Crystal record: CdZn3O4 (P-4m2)

The starting structure is that of ZnO (F-43m), with 1/4 of the Zn replaced by Cd in one ordered arrangement.

Method
PBE: plane-wave DFT (VASP), gave the structure
HSE06@PBE: hybrid DFT (GPAW), at the PBE geometry
PET-OMat-S: machine-learned potential, relaxed for itself

Computing times, on virtual CPUs of a shared server
Method | k-points | One run
PBE (VASP) | 10×10×4 | not given
HSE06@PBE (GPAW) | 6×6×2 | 5.5 min on 4 CPUs
PET-OMat-S | n/a | under 1 s on 1 CPU
One run is the wall time to compute the 8-atom cell from scratch, at fixed geometry with those k-points, plus any analysis of its bands, orbitals and charges, which differs between methods.

Structure
The crystal is tetragonal, P-4m2 (No. 115), with a = 3.346 Å, c = 9.604 Å. Its sites are O 2g (0, 1/2, 0.116), 2g (1/2, 0, 0.349); Zn 1a (0, 0, 0), 2f (1/2, 1/2, 0.233); Cd 1d (0, 0, 1/2). Zn has 4 O at 2.01 Å; Cd has 4 O at 2.22 Å.

Stability
At 0 K, PET-OMat-S finds no imaginary vibration in a supercell of 32 atoms.

Properties
Property | Method and value
Band gap (eV) | PBE gives 0.24, HSE06@PBE gives 1.78
Formation energy (eV/atom) | PBE gives −1.308
Volume per atom (Å³) | PBE gives 13.44, PET-OMat-S gives 13.43
Bulk modulus (GPa) | PET-OMat-S gives 118

The PBE gap is so narrow that the bands may be crossed or inverted.